Relaxed structures: KLaZrTiO6

In KLaZrTiO6, every Zr atom was replaced by Nb or Hf. Each began in the structure of KLaZrTiO6, and the atoms and the lattice relaxed within its symmetry.

KLaZrTiO6 (F-43m), unstable to distortion according to a learned potential, relaxed in r2SCAN:
{"group": "F-43m", "cell": {"a": 8.033}, "sites": [["K", "4d", 0.25, 0.25, 0.75], ["La", "4c", 0.25, 0.25, 0.25], ["O", "24f", 0, 0, 0.2425], ["Ti", "4a", 0, 0, 0], ["Zr", "4b", 0, 0, 0.5]]}

KLaZrTiO6 (F-43m), unstable to distortion according to a learned potential, relaxed in r2SCAN+D3(BJ)-ATM:
{"group": "F-43m", "cell": {"a": 8.017}, "sites": [["K", "4d", 0.25, 0.25, 0.75], ["La", "4c", 0.25, 0.25, 0.25], ["O", "24f", 0, 0, 0.2425], ["Ti", "4a", 0, 0, 0], ["Zr", "4b", 0, 0, 0.5]]}

KLaNbTiO6 (F-43m), unstable to distortion according to a learned potential, relaxed in r2SCAN:
{"group": "F-43m", "cell": {"a": 7.93}, "sites": [["K", "4d", 0.25, 0.25, 0.75], ["La", "4c", 0.25, 0.25, 0.25], ["Nb", "4b", 0, 0, 0.5], ["O", "24f", 0, 0, 0.2484], ["Ti", "4a", 0, 0, 0]]}

KLaNbTiO6 (F-43m), unstable to distortion according to a learned potential, relaxed in r2SCAN+D3(BJ)-ATM:
{"group": "F-43m", "cell": {"a": 7.914}, "sites": [["K", "4d", 0.25, 0.25, 0.75], ["La", "4c", 0.25, 0.25, 0.25], ["Nb", "4b", 0, 0, 0.5], ["O", "24f", 0, 0, 0.2483], ["Ti", "4a", 0, 0, 0]]}

KLaHfTiO6 (F-43m), unstable to distortion according to a learned potential, relaxed in r2SCAN+D3(BJ)-ATM:
{"group": "F-43m", "cell": {"a": 7.99}, "sites": [["Hf", "4b", 0, 0, 0.5], ["K", "4d", 0.25, 0.25, 0.75], ["La", "4c", 0.25, 0.25, 0.25], ["O", "24f", 0, 0, 0.2434], ["Ti", "4a", 0, 0, 0]]}
